Relaxed structures: K2CN2

In K2CN2, a fraction x of the C atoms was replaced by Si. Every composition used one cell of 10 atoms with 2 of these sites, and the atoms and the lattice relaxed.

K2CN2 (C2/m), relaxed in rMS-RPBEl (VASP):
{"group": "C2/m", "cell": {"a": 5.948, "b": 5.899, "c": 6.036, "beta": 109.95}, "sites": [["C", "2a", 0, 0, 0], ["K", "4i", 0.1765, 0.5, 0.2908], ["N", "4i", 0.1487, 0, 0.2043]]}

K2CN2 (C2/m), relaxed in PBEsol+D3(BJ) (SIESTA):
{"group": "C2/m", "cell": {"a": 5.665, "b": 5.537, "c": 5.663, "beta": 108.54}, "sites": [["C", "2a", 0, 0, 0], ["K", "4i", 0.1781, 0.5, 0.2876], ["N", "4i", 0.1691, 0, 0.2091]]}

K4SiCN4 (C2/m), relaxed in PBEsol (our DFT code):
{"group": "C2/m", "cell": {"a": 12.079, "b": 5.719, "c": 5.711, "beta": 96.68}, "sites": [["C", "2d", 0, 0.5, 0.5], ["K", "4i", 0.1459, 0.5, 0.9652], ["K", "4i", 0.1636, 0, 0.4991], ["N", "4i", 0.0975, 0.5, 0.4488], ["N", "4i", 0.1307, 0, 0.9711], ["Si", "2a", 0, 0, 0]]}

K4SiCN4 (C2/m), relaxed in rMS-RPBEl (VASP):
{"group": "C2/m", "cell": {"a": 12.46, "b": 6.004, "c": 5.949, "beta": 93.8}, "sites": [["C", "2d", 0, 0.5, 0.5], ["K", "4i", 0.1474, 0.5, 0.9779], ["K", "4i", 0.1608, 0, 0.4996], ["N", "4i", 0.0987, 0.5, 0.4718], ["N", "4i", 0.1285, 0, 0.9827], ["Si", "2a", 0, 0, 0]]}

K4SiCN4 (C2/m), relaxed in HSE06 (our DFT code):
{"group": "C2/m", "cell": {"a": 12.223, "b": 5.819, "c": 5.765, "beta": 94.46}, "sites": [["C", "2d", 0, 0.5, 0.5], ["K", "4i", 0.1487, 0.5, 0.9758], ["K", "4i", 0.1641, 0, 0.4995], ["N", "4i", 0.0986, 0.5, 0.4661], ["N", "4i", 0.1291, 0, 0.9795], ["Si", "2a", 0, 0, 0]]}

K4SiCN4 (C2/m), relaxed in PBEsol+D3(BJ) (SIESTA):
{"group": "C2/m", "cell": {"a": 11.901, "b": 5.597, "c": 5.634, "beta": 97.37}, "sites": [["C", "2d", 0, 0.5, 0.5], ["K", "4i", 0.1444, 0.5, 0.9594], ["K", "4i", 0.1628, 0, 0.4977], ["N", "4i", 0.0986, 0.5, 0.437], ["N", "4i", 0.133, 0, 0.9677], ["Si", "2a", 0, 0, 0]]}

K2SiN2 (I4/mmm), relaxed in r2SCAN (our DFT code):
{"group": "I4/mmm", "cell": {"a": 4.073, "c": 13.053}, "sites": [["K", "4e", 0, 0, 0.3372], ["N", "4e", 0, 0, 0.1229], ["Si", "2a", 0, 0, 0]]}

K2SiN2 (I4/mmm), relaxed in PBEsol (our DFT code):
{"group": "I4/mmm", "cell": {"a": 4.031, "c": 13.013}, "sites": [["K", "4e", 0, 0, 0.3375], ["N", "4e", 0, 0, 0.124], ["Si", "2a", 0, 0, 0]]}

K2SiN2 (started in I4/mmm), relaxed in rMS-RPBEl (VASP):
{"group": "Fmmm", "cell": {"a": 5.998, "b": 6.0, "c": 13.258}, "sites": [["K", "8i", 0, 0, 0.3404], ["N", "8i", 0, 0, 0.1219], ["Si", "4a", 0, 0, 0]]}

K2SiN2 (started in I4/mmm), relaxed in HSE06 (our DFT code):
{"group": "Fmmm", "cell": {"a": 5.806, "b": 5.807, "c": 13.069}, "sites": [["K", "8i", 0, 0, 0.3367], ["N", "8i", 0, 0, 0.1222], ["Si", "4a", 0, 0, 0]]}

K2SiN2 (started in I4/mmm), relaxed in PBEsol+D3(BJ) (SIESTA):
{"group": "Fmmm", "cell": {"a": 5.575, "b": 5.576, "c": 12.893}, "sites": [["K", "8i", 0, 0, 0.3377], ["N", "8i", 0, 0, 0.1259], ["Si", "4a", 0, 0, 0]]}
